Crystal record: Ca2HgBr6 (C2/m)

The starting structure is a calculated one from the Alexandria database (agm005649018).

Method
Structure relaxed by r2SCAN+D3(BJ) in our DFT code. Also run on that structure: the hybrid HSE06+D3(BJ) (our DFT code). Relaxed separately: rVV10 (our DFT code).

Computing times, on virtual CPUs of a shared AMD EPYC server
Method | k-points | One run
r2SCAN+D3(BJ) (our DFT code) | 6×6×3 | 90 s on 1 CPU
r2SCAN+D3(BJ) (VASP) | 6×6×3 | not given
rVV10 (our DFT code) | 6×6×3 | 61 s on 1 CPU
GLLB-SC (GPAW) | 6×6×3 | not given
r2SCAN+D3(BJ)-ATM (our DFT code) | 6×6×3 | 47 s on 1 CPU
TASK (VASP) | 6×6×3 | not given
HSE06+D3(BJ) (our DFT code) | 4×4×2 | 53 s on 2 CPUs
HSE12s+SOC (our DFT code) | 4×4×2 | 3.6 min on 4 CPUs
One run is the wall time to compute the 9-atom cell from scratch, at fixed geometry with those k-points, plus any analysis of its bands, orbitals and charges, which differs between methods. Semilocal runs correct the energies, forces and stresses of HSE06+D3(BJ) (our DFT code) and HSE12s+SOC (our DFT code) for a coarse k-mesh, and a single run's time leaves them out.

Spin-orbit coupling is left out of the properties listed below, though the crystal holds Hg. The formation energy's elemental references include the Br2 molecule. The HSE06+D3(BJ) k-mesh is coarse, which can put its gap about 0.05 eV off.

Structure
The crystal is monoclinic (C2/m). Its primitive cell in POSCAR format:
Ca2HgBr6
1.0
0 -4.1665 0
-7.2184 2.0832 -0.5186
2.666 0 -9.2075
Ca Br Hg
2 6 1
Direct
0.6639 0.3279 0.3303
0.3361 0.6721 0.6697
0.9767 0.9535 0.6982
0.0233 0.0465 0.3018
0.6957 0.3914 0.6386
0.3043 0.6086 0.3614
0.6364 0.2727 0.0218
0.3636 0.7273 0.9782
0 0 0

Properties
Band gap (eV): r2SCAN+D3(BJ) gives 2.38, HSE06+D3(BJ) gives 3.05, rVV10 gives 1.59
Formation energy (eV/atom): r2SCAN+D3(BJ) gives −1.900, rVV10 gives −1.777
Volume per atom (Å³): r2SCAN+D3(BJ) gives 31.41, rVV10 gives 31.46
Bulk modulus (GPa): rVV10 gives 19
Harmonic-mean electron mass (m_e): r2SCAN+D3(BJ) gives 0.449, HSE06+D3(BJ) gives 0.422, rVV10 gives 0.339
Shear modulus (GPa): rVV10 gives 8

In r2SCAN+D3(BJ) the gap is indirect; the valence edge is mainly Br p; the conduction edge is mainly Hg s and Br p. TASK in the program VASP disagrees on the harmonic-mean electron mass, giving 0.640 m_e.

Stability
At 0 K, rVV10 finds no imaginary vibration at the zone centre.